Relaxed structures from a DFT study of interstitial K in TiO2 (I41/amd)

They can include metastable forms and reference structures, such as a clean host or a free molecule. Learned potentials proposed many of the starting structures, and made any amorphous part.

A periodic cell (KO48Ti24, charge +1), relaxed in r2SCAN:
73
Lattice="0 0 9.58 -7.5551 7.5551 0 -9.4438 -1.8888 4.79" pbc="T T T"
Ti -3.792 2.765 1.183
Ti -7.445 6.615 1.34
O -5.683 2.833 1.586
O -9.459 6.621 1.834
O -7.565 2.841 3.179
O -3.804 2.777 3.183
O -11.404 6.573 3.281
O -7.513 6.609 3.274
Ti -9.438 2.846 3.613
Ti -5.684 2.826 3.578
Ti -5.725 -0.962 3.686
Ti -9.444 6.6 3.679
O -9.43 0.944 4.016
O -5.693 0.942 4.009
O -1.913 0.935 4.041
O -13.315 4.686 4.004
O -9.428 4.714 4.036
O -5.665 4.703 4.009
O -9.566 -1.012 5.543
O -5.717 -0.968 5.605
O -13.226 2.787 5.581
O -9.472 2.807 5.596
O -5.694 2.826 5.568
O -9.47 6.601 5.703
Ti -9.5 0.918 5.971
Ti -1.934 0.947 6.037
Ti -5.744 0.955 5.961
Ti -13.216 4.658 5.956
Ti -9.431 4.69 6.039
Ti -5.625 4.699 5.961
O -11.365 0.918 6.407
O -7.618 0.882 6.384
O -3.845 0.932 6.378
O -11.372 4.716 6.369
O -7.52 4.745 6.391
O -15.1 4.753 6.432
O -1.915 1.029 7.942
O -5.763 1.116 7.945
O -5.611 4.534 7.949
O -9.457 4.582 7.933
O -9.488 0.928 7.985
O -13.267 4.537 7.956
Ti -3.964 0.92 8.323
Ti -11.46 4.672 8.338
Ti -7.411 4.705 8.333
Ti -11.38 0.909 8.408
Ti -7.639 0.972 8.386
Ti -15.092 4.727 8.47
O -11.717 6.601 8.618
O -7.207 6.61 8.691
O -7.488 -0.926 8.79
O -11.386 2.814 8.81
O -7.584 2.848 8.81
O -3.77 2.798 8.81
K -9.475 6.58 9.133
O -3.76 0.85 10.344
O -11.25 4.787 10.319
O -7.626 4.785 10.347
O -11.346 0.957 10.395
O -7.598 0.964 10.369
O -15.104 4.725 10.392
Ti -7.588 -0.904 10.754
Ti -11.316 2.834 10.764
Ti -7.58 2.87 10.773
Ti -11.462 6.589 10.952
O -9.439 -0.958 11.166
O -5.707 -0.989 11.222
O -13.195 2.893 11.178
O -9.448 2.86 11.194
O -7.551 -0.796 12.749
O -11.327 2.829 12.777
Ti -9.367 -0.919 13.132
Ti -13.175 2.778 13.184

A periodic cell (KO96Ti48, charge +1), relaxed in r2SCAN:
145
Lattice="0 -7.5551 9.58 0 7.5551 9.58 -11.3326 -7.5551 0" pbc="T T T"
O -3.704 -2.751 0.765
Ti -7.554 -4.724 1.212
Ti -11.186 -8.504 1.373
O -5.657 -4.655 1.613
O -1.886 -0.948 1.847
O -7.555 -4.721 3.194
O -3.776 -4.683 3.205
O -11.26 -8.501 3.279
O -3.845 -0.946 3.287
Ti -9.444 -4.735 3.595
Ti -5.665 -4.705 3.594
Ti -9.357 -8.498 3.692
Ti -5.755 -0.945 3.695
Ti -1.875 -0.945 3.679
O -9.415 -6.611 4.033
O -5.664 -6.598 3.999
O -5.697 -2.831 4.035
O -1.886 -2.826 4.075
O -1.885 0.937 4.074
O -9.467 -8.499 5.628
O -9.438 -4.723 5.59
O -5.678 -4.718 5.589
O -1.89 -4.725 5.61
O -5.648 -0.944 5.632
O -1.889 2.836 5.609
O -1.892 -0.943 5.708
Ti -9.47 -10.405 6.015
Ti -9.473 -6.592 6.015
Ti -5.719 -6.596 5.965
Ti -9.396 -2.842 5.965
Ti -5.641 -2.849 6.018
Ti -1.891 -2.829 6.041
Ti -1.895 0.945 6.042
Ti -5.646 0.961 6.019
O -7.591 -6.632 6.405
O -3.82 -6.625 6.388
O -11.292 -2.815 6.391
O -7.524 -2.815 6.408
O -3.772 -2.857 6.452
O -0.01 -2.854 6.451
O -3.772 0.965 6.451
O -0.01 0.964 6.451
O -1.888 -6.512 7.944
O -1.891 4.611 7.939
O -9.457 -10.382 8.012
O -9.458 -6.622 8.013
O -5.736 -6.469 7.957
O -9.379 -2.965 7.96
O -1.89 -2.875 8.049
O -5.655 -2.829 8.016
O -5.657 0.936 8.014
O -1.891 0.983 8.049
Ti -3.926 -6.614 8.332
Ti -11.188 -2.85 8.335
Ti -7.604 -10.394 8.408
Ti -7.606 -6.608 8.409
Ti -3.765 -2.855 8.45
Ti -7.508 -2.837 8.41
Ti -0.013 -2.844 8.446
Ti -7.512 0.948 8.407
Ti -3.769 0.947 8.447
Ti -0.015 0.951 8.447
O -4.14 -8.502 8.637
O -10.975 -0.949 8.679
O -11.276 -12.291 8.832
O -7.51 -8.501 8.809
O -11.274 -4.715 8.832
O -7.561 -4.723 8.826
O -3.833 -4.738 8.836
O -7.599 -0.946 8.809
O -3.77 -0.948 8.839
O -0.011 -0.948 8.838
O -3.837 2.84 8.833
O -3.706 -6.702 10.35
O -7.608 -10.386 10.394
O -0.074 -6.692 10.353
O -7.607 -6.618 10.395
O -3.755 -2.859 10.426
O -0.021 -2.858 10.424
O -7.498 -2.831 10.396
O -7.501 0.939 10.395
O -3.756 0.963 10.424
O -0.022 0.961 10.424
O -0.074 4.796 10.351
Ti -7.621 -8.502 10.794
Ti -3.764 -4.77 10.791
Ti -0.012 -4.764 10.796
Ti -7.554 -4.724 10.794
Ti -7.481 -0.945 10.793
Ti -3.746 -0.95 10.805
Ti -0.028 -0.948 10.808
Ti -3.763 2.87 10.792
Ti -0.012 2.869 10.793
Ti -3.911 -8.504 10.979
O -9.452 -12.347 11.194
O -9.473 -8.501 11.204
O -5.727 -8.504 11.246
O -5.656 -4.794 11.194
O -1.889 -4.769 11.206
O -9.452 -4.659 11.194
O -9.379 -0.949 11.242
O -5.635 -0.948 11.203
O -1.888 -0.948 11.225
O -1.888 2.872 11.205
O -7.598 -8.496 12.796
O -3.776 -4.762 12.787
O 0 -4.755 12.785
O -7.555 -4.724 12.774
O -7.511 -0.944 12.795
O -3.766 -0.944 12.805
O -0.012 -0.945 12.805
O -0.001 2.868 12.786
Ti -9.48 -8.497 13.207
Ti -9.444 -4.707 13.176
Ti -5.663 -4.741 13.176
Ti -1.889 -4.721 13.207
Ti -5.63 -0.945 13.209
Ti -1.891 -0.945 13.243
Ti -1.888 2.83 13.209
O -9.444 -10.399 13.581
O -9.449 -6.599 13.581
O -5.696 -6.613 13.614
O -9.413 -2.832 13.613
O -5.663 -2.846 13.58
O -1.889 -2.842 13.589
O -1.888 0.953 13.592
O -9.412 -8.499 15.171
O -9.436 -4.72 15.171
O -5.681 -4.725 15.17
O -5.699 -0.943 15.17
O -1.892 -0.945 15.213
Ti -9.403 -6.6 15.549
Ti -5.717 -2.842 15.544
Ti -1.889 -2.856 15.613
Ti -1.893 0.968 15.616
O -11.295 -6.629 15.971
O -7.524 -6.631 15.988
O -7.592 -2.812 15.985
O -3.821 -2.823 15.965
O -9.381 -6.482 17.54
O -5.735 -2.973 17.538
Ti -11.196 -6.599 17.919
Ti -3.923 -2.852 17.91
O -7.559 -4.724 18.404
K -1.897 -0.954 18.733

A periodic cell (KO48Ti24, charge +1), relaxed in r2SCAN:
73
Lattice="0 0 9.58 -7.5551 7.5551 0 -9.4438 -1.8888 4.79" pbc="T T T"
Ti -3.743 2.885 1.194
Ti -7.428 6.744 1.191
O -5.627 2.753 1.617
O -9.451 6.96 1.654
O -7.54 6.516 3.145
O -7.537 2.89 3.159
O -3.758 2.864 3.184
O -11.348 6.55 3.157
Ti -5.678 -0.944 3.601
Ti -9.44 2.778 3.57
Ti -5.652 2.831 3.601
Ti -9.45 6.658 3.579
O -9.469 0.942 4.017
O -5.661 0.943 3.992
O -1.847 0.947 4.02
O -13.243 4.726 3.996
O -9.441 4.722 3.953
O -5.641 4.713 3.997
O -9.331 -0.893 5.567
O -5.653 -0.93 5.573
O -13.257 2.848 5.582
O -9.449 2.842 5.587
O -5.697 2.823 5.573
O -9.455 6.608 5.585
Ti -5.666 0.944 5.981
Ti -1.902 0.905 5.997
Ti -9.425 0.992 6.002
Ti -13.179 4.746 5.967
Ti -9.451 4.721 5.994
Ti -5.72 4.7 5.967
O -11.326 0.921 6.384
O -3.79 0.929 6.396
O -7.546 0.974 6.395
O -11.333 4.738 6.381
O -7.565 4.726 6.381
O -15.068 4.852 6.4
O -13.228 4.676 7.949
O -9.436 0.911 7.972
O -5.664 0.939 7.974
O -1.891 0.965 7.972
O -9.445 4.72 8.012
O -5.664 4.749 7.952
Ti -11.323 0.938 8.367
Ti -7.55 0.929 8.362
Ti -3.775 0.961 8.358
Ti -15.115 4.71 8.387
Ti -11.393 4.721 8.403
Ti -7.502 4.721 8.401
O -7.585 -0.968 8.784
O -11.241 2.811 8.814
O -7.611 2.812 8.806
O -3.733 2.854 8.784
O -11.271 6.631 8.815
O -7.641 6.631 8.81
O -3.877 0.999 10.35
O -11.678 4.72 10.308
O -7.222 4.729 10.315
O -11.465 0.898 10.355
O -7.463 0.898 10.35
O -15.091 4.712 10.374
Ti -7.588 -0.987 10.774
Ti -11.469 2.705 10.77
Ti -7.434 2.698 10.771
K -9.455 4.727 10.794
Ti -11.454 6.759 10.77
O -9.454 -0.903 11.174
O -5.71 -0.855 11.201
O -9.445 2.485 11.229
O -13.273 2.719 11.188
O -11.349 2.926 12.727
O -7.571 -0.988 12.763
Ti -9.45 -0.942 13.157
Ti -13.224 2.841 13.174

A periodic cell (KO48Ti24, charge +1), relaxed in HSE06:
73
Lattice="0 0 9.58 -7.5551 7.5551 0 -9.4438 -1.8888 4.79" pbc="T T T"
Ti -3.79 2.771 1.187
Ti -7.425 6.614 1.332
O -5.684 2.83 1.6
O -9.461 6.614 1.839
O -7.564 2.842 3.172
O -3.803 2.781 3.176
O -7.503 6.605 3.246
O -11.412 6.58 3.254
Ti -9.435 2.85 3.618
Ti -5.683 2.827 3.579
Ti -5.721 -0.96 3.685
Ti -9.444 6.598 3.662
O -9.422 0.942 4.03
O -5.696 0.944 4.02
O -13.293 4.685 4.011
O -9.43 4.715 4.048
O -5.662 4.702 4.021
O -1.913 0.93 4.054
O -9.543 -1.013 5.538
O -5.721 -0.964 5.585
O -13.225 2.794 5.568
O -9.473 2.811 5.588
O -5.695 2.827 5.559
O -9.47 6.601 5.681
Ti -13.208 4.661 5.948
Ti -9.5 0.924 5.974
Ti -1.937 0.94 6.044
Ti -5.746 0.958 5.958
Ti -9.433 4.699 6.046
Ti -5.624 4.698 5.959
O -11.365 0.917 6.418
O -7.621 0.895 6.394
O -3.853 0.933 6.397
O -15.097 4.749 6.434
O -11.38 4.712 6.386
O -7.515 4.737 6.406
O -1.908 1.014 7.929
O -5.763 1.092 7.938
O -13.266 4.556 7.947
O -9.458 4.605 7.923
O -5.607 4.551 7.941
O -9.486 0.932 7.978
Ti -3.973 0.916 8.325
Ti -11.472 4.672 8.341
Ti -7.396 4.704 8.332
Ti -11.38 0.905 8.41
Ti -7.644 0.973 8.387
Ti -15.095 4.725 8.469
O -11.702 6.602 8.627
O -7.22 6.603 8.69
O -7.508 -0.927 8.801
O -11.387 2.813 8.821
O -7.574 2.847 8.823
O -3.781 2.795 8.825
K -9.47 6.582 9.142
O -3.775 0.851 10.344
O -11.279 4.789 10.318
O -7.603 4.787 10.343
O -11.347 0.952 10.384
O -7.602 0.965 10.358
O -15.101 4.727 10.373
Ti -7.599 -0.901 10.748
Ti -11.318 2.829 10.763
Ti -7.583 2.87 10.774
Ti -11.486 6.591 10.949
O -9.435 -0.953 11.184
O -5.716 -0.977 11.226
O -13.196 2.875 11.187
O -9.452 2.859 11.206
O -7.548 -0.815 12.742
O -11.325 2.819 12.769
Ti -9.353 -0.919 13.137
Ti -13.169 2.774 13.183

A periodic cell (KO48Ti24, net moment 1 μB), relaxed in HSE06:
73
Lattice="0 0 9.58 -7.5551 7.5551 0 -9.4438 -1.8888 4.79" pbc="T T T"
Ti -3.793 2.778 1.189
Ti -7.429 6.613 1.345
O -5.687 2.829 1.6
O -9.463 6.609 1.843
O -7.569 2.842 3.174
O -3.809 2.788 3.176
O -11.416 6.583 3.256
O -7.511 6.614 3.252
Ti -9.429 2.847 3.62
Ti -5.672 2.824 3.579
Ti -5.717 -0.959 3.689
Ti -9.435 6.601 3.665
O -9.424 0.938 4.027
O -5.699 0.939 4.017
O -13.289 4.685 4.011
O -9.433 4.713 4.045
O -5.666 4.698 4.017
O -1.919 0.927 4.051
O -9.539 -1.02 5.541
O -5.718 -0.97 5.589
O -13.232 2.79 5.569
O -9.47 2.805 5.586
O -5.686 2.823 5.561
O -9.465 6.597 5.684
Ti -9.5 0.93 5.978
Ti -1.946 0.948 6.041
Ti -5.748 0.963 5.963
Ti -13.211 4.667 5.955
Ti -9.444 4.706 6.044
Ti -5.64 4.696 5.961
O -11.372 0.918 6.411
O -7.623 0.902 6.389
O -3.847 0.941 6.392
O -15.102 4.736 6.43
O -11.38 4.693 6.38
O -7.514 4.715 6.4
O -1.903 1.011 7.931
O -5.762 1.076 7.939
O -13.272 4.586 7.948
O -9.454 4.614 7.924
O -5.604 4.566 7.942
O -9.493 0.934 7.976
Ti -3.959 0.918 8.321
Ti -11.459 4.674 8.34
Ti -7.406 4.7 8.33
Ti -11.365 0.91 8.41
Ti -7.63 0.968 8.384
Ti -15.084 4.716 8.473
O -11.691 6.609 8.625
O -7.224 6.607 8.677
O -7.522 -0.927 8.801
O -11.389 2.815 8.82
O -3.783 2.8 8.823
O -7.575 2.852 8.822
K -9.467 6.587 9.149
O -3.777 0.853 10.347
O -11.289 4.791 10.327
O -7.604 4.789 10.346
O -11.341 0.952 10.384
O -7.597 0.968 10.36
O -15.089 4.726 10.379
Ti -7.61 -0.905 10.742
Ti -11.331 2.833 10.76
Ti -7.592 2.866 10.772
Ti -11.494 6.594 10.95
O -9.43 -0.953 11.18
O -5.714 -0.972 11.224
O -13.189 2.856 11.185
O -9.448 2.858 11.202
O -7.543 -0.821 12.742
O -11.322 2.82 12.77
Ti -9.348 -0.925 13.136
Ti -13.169 2.776 13.18

A periodic cell (KO48Ti24, charge +1), relaxed in DD-RSH-CAM:
73
Lattice="0 0 9.58 -7.5551 7.5551 0 -9.4438 -1.8888 4.79" pbc="T T T"
Ti -3.792 2.771 1.186
Ti -7.414 6.609 1.326
O -5.683 2.826 1.616
O -9.46 6.611 1.845
O -7.567 2.847 3.161
O -3.803 2.784 3.164
O -11.418 6.59 3.241
O -7.503 6.601 3.233
Ti -5.684 2.826 3.579
Ti -9.438 2.854 3.615
Ti -5.721 -0.958 3.68
Ti -9.446 6.6 3.652
O -9.425 0.943 4.037
O -5.703 0.944 4.032
O -13.27 4.688 4.026
O -5.66 4.703 4.032
O -1.91 0.93 4.057
O -9.439 4.719 4.053
O -9.524 -1.013 5.533
O -5.718 -0.963 5.576
O -13.221 2.79 5.559
O -9.476 2.811 5.573
O -5.691 2.825 5.551
O -9.466 6.6 5.668
Ti -13.203 4.661 5.95
Ti -9.495 0.928 5.973
Ti -1.934 0.941 6.041
Ti -5.743 0.959 5.962
Ti -9.433 4.698 6.041
Ti -5.624 4.693 5.962
O -11.364 0.905 6.421
O -7.618 0.909 6.407
O -3.851 0.939 6.409
O -15.089 4.734 6.44
O -11.378 4.705 6.399
O -7.514 4.724 6.416
O -1.907 1 7.917
O -5.767 1.062 7.935
O -13.268 4.584 7.946
O -9.461 4.623 7.911
O -5.606 4.583 7.938
O -9.489 0.938 7.964
Ti -3.977 0.922 8.328
Ti -11.475 4.672 8.346
Ti -7.395 4.704 8.335
Ti -11.38 0.904 8.406
Ti -7.646 0.972 8.387
Ti -15.099 4.721 8.467
O -11.688 6.604 8.652
O -7.235 6.604 8.708
O -7.535 -0.928 8.815
O -11.385 2.815 8.829
O -7.569 2.848 8.829
O -3.79 2.798 8.831
K -9.47 6.585 9.156
O -3.781 0.853 10.334
O -7.603 0.963 10.348
O -11.295 4.785 10.313
O -7.595 4.78 10.335
O -11.343 0.949 10.367
O -15.102 4.722 10.364
Ti -7.602 -0.904 10.75
Ti -11.32 2.825 10.761
Ti -7.578 2.867 10.774
Ti -11.494 6.593 10.94
O -5.721 -0.965 11.233
O -9.434 -0.946 11.194
O -13.195 2.859 11.198
O -9.45 2.865 11.209
O -7.55 -0.839 12.74
O -11.325 2.815 12.755
Ti -9.351 -0.914 13.141
Ti -13.168 2.778 13.182

A periodic cell (KO48Ti24, net moment 1 μB), relaxed in DD-RSH-CAM:
73
Lattice="0 0 9.58 -7.5551 7.5551 0 -9.4438 -1.8888 4.79" pbc="T T T"
Ti -3.771 2.8 1.209
Ti -7.414 6.61 1.296
O -5.684 2.856 1.625
O -9.491 6.64 1.802
O -7.565 2.84 3.164
O -3.797 2.782 3.179
O -11.432 6.596 3.224
O -7.52 6.602 3.194
Ti -5.675 2.824 3.575
Ti -9.442 2.853 3.613
Ti -9.456 6.606 3.603
Ti -5.714 -0.96 3.676
O -9.433 0.934 4.038
O -5.708 0.953 4.031
O -13.279 4.702 4.021
O -9.43 4.717 4.022
O -5.657 4.704 4.02
O -1.916 0.906 4.063
O -9.527 -1.004 5.533
O -5.721 -0.946 5.569
O -13.208 2.821 5.57
O -9.459 2.809 5.558
O -5.667 2.828 5.554
O -9.456 6.585 5.67
Ti -9.493 0.938 5.968
Ti -5.734 0.97 5.966
Ti -13.183 4.685 5.968
Ti -9.424 4.716 6.012
Ti -5.617 4.708 5.953
Ti -1.953 0.924 6.056
O -11.353 0.93 6.435
O -7.619 0.914 6.403
O -3.855 0.913 6.433
O -15.114 4.729 6.385
O -11.356 4.731 6.37
O -7.475 4.735 6.377
O -1.915 0.96 7.944
O -5.77 1.088 7.931
O -9.355 4.549 7.863
O -5.6 4.588 7.928
O -13.323 4.654 7.904
O -9.479 0.926 7.971
Ti -7.405 4.669 8.313
Ti -11.362 0.895 8.433
Ti -3.981 0.933 8.379
Ti -7.638 0.966 8.388
Ti -11.431 4.626 8.356
Ti -15.08 4.718 8.435
O -7.255 6.599 8.711
O -7.562 -0.921 8.818
O -7.54 2.834 8.832
O -3.788 2.829 8.849
O -11.744 6.706 8.802
O -11.367 2.735 8.878
K -9.499 6.473 9.098
O -15.081 4.728 10.343
O -7.618 4.766 10.321
O -11.35 0.902 10.405
O -3.789 0.926 10.391
O -7.606 0.965 10.353
O -11.304 4.76 10.363
Ti -7.624 -0.905 10.746
Ti -11.324 2.826 10.774
Ti -7.58 2.872 10.785
Ti -11.536 6.607 10.886
O -9.442 -0.966 11.202
O -5.742 -0.944 11.228
O -9.447 2.844 11.213
O -13.184 2.852 11.205
O -7.559 -0.842 12.745
O -11.322 2.812 12.777
Ti -9.356 -0.935 13.156
Ti -13.173 2.791 13.192

A periodic cell (KO48Ti24, net moment 1 μB), relaxed in HSE06:
73
Lattice="0 0 9.58 -7.5551 7.5551 0 -9.4438 -1.8888 4.79" pbc="T T T"
Ti -3.775 2.79 1.206
Ti -7.419 6.615 1.307
O -5.685 2.859 1.615
O -9.489 6.639 1.801
O -7.564 2.841 3.174
O -3.798 2.779 3.185
O -11.426 6.588 3.243
O -7.519 6.601 3.215
Ti -5.675 2.823 3.577
Ti -9.44 2.853 3.614
Ti -9.457 6.606 3.609
Ti -5.712 -0.964 3.683
O -9.433 0.937 4.025
O -5.705 0.95 4.023
O -13.286 4.697 4.01
O -9.43 4.717 4.02
O -5.655 4.703 4.013
O -1.913 0.909 4.056
O -9.542 -1.003 5.54
O -5.725 -0.951 5.586
O -13.214 2.816 5.581
O -9.465 2.809 5.569
O -5.669 2.828 5.564
O -9.457 6.588 5.689
Ti -9.495 0.936 5.965
Ti -5.738 0.969 5.967
Ti -13.185 4.679 5.969
Ti -9.422 4.714 6.021
Ti -5.618 4.708 5.952
Ti -1.955 0.932 6.057
O -11.356 0.933 6.424
O -7.622 0.909 6.392
O -3.855 0.908 6.415
O -15.111 4.732 6.386
O -11.357 4.734 6.372
O -7.481 4.74 6.369
O -5.771 1.096 7.935
O -9.372 4.523 7.877
O -13.308 4.645 7.92
O -5.598 4.575 7.936
O -9.482 0.927 7.977
O -1.917 0.98 7.95
Ti -7.406 4.67 8.314
Ti -11.365 0.896 8.43
Ti -3.977 0.925 8.368
Ti -7.64 0.966 8.388
Ti -11.434 4.625 8.351
Ti -15.079 4.72 8.445
O -7.236 6.601 8.703
O -7.549 -0.918 8.807
O -7.54 2.836 8.827
O -3.78 2.821 8.837
O -11.752 6.688 8.78
O -11.372 2.751 8.854
K -9.493 6.479 9.081
O -7.633 4.772 10.328
O -11.351 0.913 10.41
O -3.78 0.914 10.392
O -7.603 0.967 10.365
O -15.079 4.73 10.361
O -11.288 4.764 10.353
Ti -7.625 -0.901 10.746
Ti -11.323 2.832 10.768
Ti -7.578 2.877 10.783
Ti -11.528 6.606 10.889
O -9.444 -0.966 11.189
O -5.737 -0.95 11.225
O -9.448 2.847 11.203
O -13.185 2.861 11.194
O -7.556 -0.829 12.75
O -11.322 2.817 12.78
Ti -9.357 -0.935 13.153
Ti -13.171 2.786 13.192
